MnFe6Pt2Ni (P4mm)

The starting structure is that of Fe3Ni2 (P4/mmm), with 1/2 of the Ni replaced by Pt and 1/4 of the Ni replaced by Mn in one ordered arrangement.

VASP relaxed the cell in PBEsol, with PBE PAW potentials (Mn_pv, Fe, Ni, Pt), a 500 eV cutoff, Gaussian smearing of 0.1 eV. A copy was also relaxed with the machine-learned potential PET-OMat-S.

Computing times, on virtual CPUs of a shared server
Method | k-points | One run
PBEsol (VASP) | 11×11×2 | 6 min on 16 CPUs
PET-OMat-S | n/a | under 1 s on 1 CPU
One run is the wall time to compute the 10-atom cell from scratch, at fixed geometry with those k-points, plus any analysis of its bands, orbitals and charges, which differs between methods.

The formation energy's elemental references include antiferromagnetic fcc Mn. Bulk MnFe6Pt2Ni was computed with parallel spins. At its relaxed geometry under PBEsol, one antiparallel start ends about 70 meV per magnetic atom higher, and no other order was tried.

The crystal is tetragonal (P4mm). Its primitive cell in extended XYZ format, in Å:
10
Lattice="2.6512 0 0 0 2.6512 0 0 0 16.8985" pbc="T T T"
Mn 1.326 1.326 13.844
Fe 0 0 15.342
Fe 0 0 1.487
Fe 0 0 4.717
Fe 0 0 8.471
Fe 0 0 12.232
Fe 1.326 1.326 16.845
Ni 1.326 1.326 3.054
Pt 1.326 1.326 6.592
Pt 1.326 1.326 10.358

Property | Method and value
Formation energy (eV/atom) | PET-OMat-S gives −0.047
Volume per atom (Å³) | PET-OMat-S gives 12.27
Bulk modulus (GPa) | PET-OMat-S gives 164

PBEsol in the program GPAW has no result, as it didn't converge within the allowed steps. Local-orbital PBE in the program CP2K has no result, as it didn't converge within the allowed steps.

At 0 K, PET-OMat-S finds no imaginary vibration at the zone centre.